Relaxed structures: Cs2WCl6

In Cs2WCl6, every Cs atom was replaced by K or Rb. Each began in the structure of Cs2WCl6, and the atoms and the lattice relaxed within its symmetry.

Cs2WCl6 (Fm-3m), relaxed in LDA (SIESTA):
{"group": "Fm-3m", "cell": {"a": 9.686}, "sites": [["Cl", "24e", 0, 0, 0.2426], ["Cs", "8c", 0.25, 0.25, 0.25], ["W", "4a", 0, 0, 0]]}

K2WCl6 (Fm-3m), relaxed in r2SCAN (VASP):
{"group": "Fm-3m", "cell": {"a": 9.774}, "sites": [["Cl", "24e", 0, 0, 0.2423], ["K", "8c", 0.25, 0.25, 0.25], ["W", "4a", 0, 0, 0]]}

K2WCl6 (Fm-3m), relaxed in LDA (SIESTA):
{"group": "Fm-3m", "cell": {"a": 9.318}, "sites": [["Cl", "24e", 0, 0, 0.2507], ["K", "8c", 0.25, 0.25, 0.25], ["W", "4a", 0, 0, 0]]}

Rb2WCl6 (Fm-3m), relaxed in LDA (SIESTA):
{"group": "Fm-3m", "cell": {"a": 9.451}, "sites": [["Cl", "24e", 0, 0, 0.2479], ["Rb", "8c", 0.25, 0.25, 0.25], ["W", "4a", 0, 0, 0]]}

Rb2WCl6 (Fm-3m), held on the lattice of Cs2WCl6, relaxed in r2SCAN (VASP):
{"group": "Fm-3m", "cell": {"a": 10.283}, "sites": [["Cl", "24e", 0, 0, 0.2316], ["Rb", "8c", 0.25, 0.25, 0.25], ["W", "4a", 0, 0, 0]]}

Rb2WCl6 (Fm-3m), held on the lattice of Cs2WCl6, relaxed in PBEsol (VASP):
{"group": "Fm-3m", "cell": {"a": 10.133}, "sites": [["Cl", "24e", 0, 0, 0.2336], ["Rb", "8c", 0.25, 0.25, 0.25], ["W", "4a", 0, 0, 0]]}

Rb2WCl6 (Fm-3m), held on the lattice of Cs2WCl6, relaxed in LDA (SIESTA):
{"group": "Fm-3m", "cell": {"a": 9.685}, "sites": [["Cl", "24e", 0, 0, 0.2428], ["Rb", "8c", 0.25, 0.25, 0.25], ["W", "4a", 0, 0, 0]]}
